Relaxed structures: TiCo4Pt

Biaxial strain was applied to TiCo4Pt in the (111) plane. Positive strain is tensile. The atoms and the rest of the lattice relaxed, so that the only stress is the imposed one.

TiCo4Pt (F-43m), spin-polarized, relaxed in LDA (our DFT code):
{"group": "F-43m", "cell": {"a": 6.507}, "sites": [["Co", "16e", 0.1244, 0.1244, 0.6244], ["Pt", "4c", 0.25, 0.25, 0.25], ["Ti", "4a", 0, 0, 0]]}

TiCo4Pt (F-43m), spin-polarized, relaxed in r2SCAN+rVV10 (our DFT code) (doubtful):
{"group": "F-43m", "cell": {"a": 6.642}, "sites": [["Co", "16e", 0.1253, 0.1253, 0.3747], ["Pt", "4d", 0.25, 0.25, 0.75], ["Ti", "4a", 0, 0, 0]]}

TiCo4Pt (F-43m), -0.5% biaxial strain in the (111) plane, spin-polarized, relaxed in PBEsol (VASP):
{"group": "R3m", "cell": {"a": 4.63, "c": 11.454}, "sites": [["Co", "3a", 0, 0, 0.6243], ["Co", "9b", 0.0013, 0.5006, 0.1252], ["Pt", "3a", 0, 0, 0.2502], ["Ti", "3a", 0, 0, 0.0001]]}

TiCo4Pt (F-43m), -0.5% biaxial strain in the (111) plane, spin-polarized, relaxed in LDA (our DFT code):
{"group": "R3m", "cell": {"a": 4.578, "c": 11.323}, "sites": [["Co", "3a", 0, 0, 0.3758], ["Co", "9b", 0.1675, 0.3349, 0.2081], ["Pt", "3a", 0, 0, 0.7499], ["Ti", "3a", 0, 0, 0]]}

TiCo4Pt (F-43m), -0.5% biaxial strain in the (111) plane, spin-polarized, relaxed in r2SCAN+rVV10 (our DFT code) (doubtful):
{"group": "R3m", "cell": {"a": 4.673, "c": 11.559}, "sites": [["Co", "3a", 0, 0, 0.3749], ["Co", "9b", 0.0009, 0.5005, 0.8752], ["Pt", "3a", 0, 0, 0.7499], ["Ti", "3a", 0, 0, 0.9997]]}

TiCo4Pt (F-43m), -1% biaxial strain in the (111) plane, spin-polarized, relaxed in PBEsol (VASP):
{"group": "R3m", "cell": {"a": 4.607, "c": 11.51}, "sites": [["Co", "3a", 0, 0, 0.3759], ["Co", "9b", 0.1672, 0.3344, 0.2082], ["Pt", "3a", 0, 0, 0.7497], ["Ti", "3a", 0, 0, 0.9999]]}

TiCo4Pt (F-43m), -1% biaxial strain in the (111) plane, spin-polarized, relaxed in LDA (our DFT code):
{"group": "R3m", "cell": {"a": 4.555, "c": 11.376}, "sites": [["Co", "3a", 0, 0, 0.6241], ["Co", "9b", 0.0015, 0.5007, 0.1252], ["Pt", "3a", 0, 0, 0.2503], ["Ti", "3a", 0, 0, 0]]}

TiCo4Pt (F-43m), -1% biaxial strain in the (111) plane, spin-polarized, relaxed in r2SCAN+rVV10 (our DFT code) (doubtful):
{"group": "R3m", "cell": {"a": 4.65, "c": 11.613}, "sites": [["Co", "3a", 0, 0, 0.375], ["Co", "9b", 0.001, 0.5005, 0.8752], ["Pt", "3a", 0, 0, 0.7498], ["Ti", "3a", 0, 0, 0.9995]]}

TiCo4Pt (F-43m), -1.5% biaxial strain in the (111) plane, spin-polarized, relaxed in PBEsol (VASP):
{"group": "R3m", "cell": {"a": 4.584, "c": 11.566}, "sites": [["Co", "3a", 0, 0, 0.6239], ["Co", "9b", 0.0009, 0.5005, 0.1252], ["Pt", "3a", 0, 0, 0.2505], ["Ti", "3a", 0, 0, 0.0001]]}

TiCo4Pt (F-43m), -1.5% biaxial strain in the (111) plane, spin-polarized, relaxed in LDA (our DFT code):
{"group": "R3m", "cell": {"a": 4.532, "c": 11.431}, "sites": [["Co", "3a", 0, 0, 0.376], ["Co", "9b", 0.1673, 0.3347, 0.2082], ["Pt", "3a", 0, 0, 0.7496], ["Ti", "3a", 0, 0, 0.9999]]}

TiCo4Pt (F-43m), -1.5% biaxial strain in the (111) plane, spin-polarized, relaxed in r2SCAN+rVV10 (our DFT code) (doubtful):
{"group": "R3m", "cell": {"a": 4.626, "c": 11.668}, "sites": [["Co", "3a", 0, 0, 0.3752], ["Co", "9b", 0.001, 0.5005, 0.8752], ["Pt", "3a", 0, 0, 0.7497], ["Ti", "3a", 0, 0, 0.9994]]}

TiCo4Pt (F-43m), -1.5% biaxial strain in the (111) plane, other dimensions held, spin-polarized, relaxed in PBEsol (VASP):
{"group": "R3m", "cell": {"a": 4.584, "c": 11.399}, "sites": [["Co", "3a", 0, 0, 0.6242], ["Co", "9b", 0.0011, 0.5006, 0.1251], ["Pt", "3a", 0, 0, 0.2502], ["Ti", "3a", 0, 0, 0.0001]]}

TiCo4Pt (F-43m), -1.5% biaxial strain in the (111) plane, other dimensions held, spin-polarized, relaxed in LDA (our DFT code):
{"group": "R3m", "cell": {"a": 4.532, "c": 11.271}, "sites": [["Co", "3a", 0, 0, 0.3758], ["Co", "9b", 0.1674, 0.3348, 0.2082], ["Pt", "3a", 0, 0, 0.7498], ["Ti", "3a", 0, 0, 0]]}

TiCo4Pt (F-43m), -1.5% biaxial strain in the (111) plane, other dimensions held, spin-polarized, relaxed in r2SCAN+rVV10 (our DFT code) (doubtful):
{"group": "R3m", "cell": {"a": 4.626, "c": 11.504}, "sites": [["Co", "3a", 0, 0, 0.375], ["Co", "9b", 0.0008, 0.5004, 0.8752], ["Pt", "3a", 0, 0, 0.7498], ["Ti", "3a", 0, 0, 0.9996]]}
